Relaxed structures: V2CS

Films of V2CS with (11-20) faces were cut to different thicknesses. Each has the bulk's composition, and bare surfaces. Indices refer to the conventional cell of the ordered crystal (R-3m). The in-plane lattice was held at the bulk's, and all atoms relaxed.

The (11-20) surface of V2CS (R-3m), 4.6 Å film, relaxed in PBEsol:
12
Lattice="5.7836 0.0001 0 -1.6051 5.0271 0 0 0 16.0467" pbc="T T F"
S 2.892 0 6.257
C -0.803 2.514 6.587
V 0.735 1.274 6.748
V 3.443 3.753 6.748
C 0 0 8.023
V 4.144 1.335 8.023
S 2.089 2.514 8.023
V 0.034 3.692 8.023
V 0.735 1.274 9.299
V 3.443 3.753 9.299
C -0.803 2.514 9.46
S 2.892 0 9.79

The (11-20) surface of V2CS (R-3m), 4.6 Å film, relaxed in r2SCAN:
12
Lattice="5.7546 -0.0464 0 -1.6375 5.1286 0 0 0 16.0467" pbc="T T F"
S 2.877 -0.023 6.233
C -0.819 2.564 6.575
V 0.692 1.315 6.748
V 3.425 3.767 6.748
C 0 0 8.023
V 4.096 1.315 8.023
S 2.059 2.541 8.023
V 0.021 3.767 8.023
V 0.692 1.315 9.299
V 3.425 3.767 9.299
C -0.819 2.564 9.472
S 2.877 -0.023 9.814

The (11-20) surface of V2CS (R-3m), 6.1 Å film, spin-polarized, relaxed in PBEsol:
16
Lattice="5.7836 0.0001 0 -1.6051 5.0271 0 0 0 17.5701" pbc="T T F"
S 2.892 0 6.276
C -0.803 2.514 6.564
V 0.721 1.279 6.726
V 3.457 3.748 6.726
C 0 0 8.034
V 4.219 1.341 8.031
S 2.089 2.514 8.018
V -0.041 3.686 8.031
V 0.762 1.172 9.539
C -0.803 2.514 9.536
V 3.417 3.855 9.539
S 2.892 0 9.552
V 4.26 1.235 10.844
V -0.081 3.792 10.844
C 0 0 11.006
S 2.089 2.514 11.294

The (11-20) surface of V2CS (R-3m), 6.1 Å film, spin-polarized, relaxed in r2SCAN (doubtful):
16
Lattice="5.7546 -0.0464 0 -1.6375 5.1286 0 0 0 17.5701" pbc="T T F"
S 2.877 -0.023 6.238
C -0.819 2.564 6.507
V 0.686 1.289 6.649
V 3.431 3.794 6.649
C 0 0 8.04
V 4.197 1.326 7.985
S 2.059 2.541 8.003
V -0.079 3.756 7.985
C -0.819 2.564 9.53
S 2.877 -0.023 9.567
V 0.739 1.192 9.586
V 3.378 3.89 9.586
V 4.25 1.229 10.921
V -0.133 3.853 10.921
C 0 0 11.063
S 2.059 2.541 11.332

The (11-20) surface of V2CS (R-3m), 7.6 Å film, relaxed in PBEsol:
20
Lattice="5.7836 0.0001 0 -1.6051 5.0271 0 0 0 19.0934" pbc="T T F"
S 2.892 0 6.278
C -0.803 2.514 6.53
V 0.713 1.28 6.73
V 3.466 3.747 6.73
C 0 0 8.044
V 4.204 1.36 8.013
S 2.089 2.514 8.007
V -0.026 3.667 8.013
S 2.892 0 9.547
V 0.651 1.18 9.547
C -0.803 2.514 9.547
V 3.527 3.847 9.547
C 0 0 11.05
V 4.204 1.36 11.081
S 2.089 2.514 11.086
V -0.026 3.667 11.081
V 0.713 1.28 12.363
V 3.466 3.747 12.363
C -0.803 2.514 12.563
S 2.892 0 12.816

The (11-20) surface of V2CS (R-3m), 7.6 Å film, relaxed in r2SCAN:
20
Lattice="5.7546 -0.0464 0 -1.6375 5.1286 0 0 0 19.0934" pbc="T T F"
S 2.877 -0.023 6.22
C -0.819 2.564 6.457
V 0.652 1.303 6.681
V 3.465 3.779 6.681
C 0 0 8.027
V 4.179 1.354 7.959
S 2.059 2.541 7.971
V -0.062 3.728 7.959
S 2.877 -0.023 9.547
V 0.612 1.202 9.547
C -0.819 2.564 9.547
V 3.505 3.88 9.547
C 0 0 11.066
V 4.179 1.354 11.134
S 2.059 2.541 11.122
V -0.062 3.728 11.134
V 0.652 1.303 12.412
V 3.465 3.779 12.412
C -0.819 2.564 12.637
S 2.877 -0.023 12.873

The (11-20) surface of V2CS (R-3m), 9.1 Å film, relaxed in PBEsol:
24
Lattice="5.7836 0.0001 0 -1.6051 5.0271 0 0 0 20.6168" pbc="T T F"
S 2.892 0 6.266
C -0.803 2.514 6.508
V 0.715 1.292 6.722
V 3.464 3.735 6.722
C 0 0 8.027
V 4.207 1.364 7.989
S 2.089 2.514 8.037
V -0.029 3.663 7.989
S 2.892 0 9.549
V 0.674 1.156 9.538
C -0.803 2.514 9.541
V 3.505 3.871 9.538
C 0 0 11.076
V 4.307 1.357 11.078
S 2.089 2.514 11.068
V -0.129 3.67 11.078
S 2.892 0 12.58
V 0.774 1.15 12.628
C -0.803 2.514 12.59
V 3.405 3.877 12.628
V 4.266 1.222 13.895
V -0.088 3.806 13.895
C 0 0 14.109
S 2.089 2.514 14.35

The (11-20) surface of V2CS (R-3m), 9.1 Å film, relaxed in r2SCAN:
24
Lattice="5.7546 -0.0464 0 -1.6375 5.1286 0 0 0 20.6168" pbc="T T F"
S 2.877 -0.023 6.203
C -0.819 2.564 6.426
V 0.645 1.308 6.664
V 3.472 3.774 6.664
V 4.184 1.359 7.934
V -0.067 3.723 7.934
C 0 0 8.01
S 2.059 2.541 7.963
S 2.877 -0.023 9.532
V 0.647 1.171 9.534
C -0.819 2.564 9.524
V 3.47 3.911 9.534
C 0 0 11.093
V 4.289 1.347 11.082
S 2.059 2.541 11.084
V -0.171 3.735 11.082
C -0.819 2.564 12.606
S 2.877 -0.023 12.654
V 0.752 1.158 12.683
V 3.365 3.924 12.683
V 4.291 1.209 13.953
V -0.174 3.873 13.953
C 0 0 14.191
S 2.059 2.541 14.414
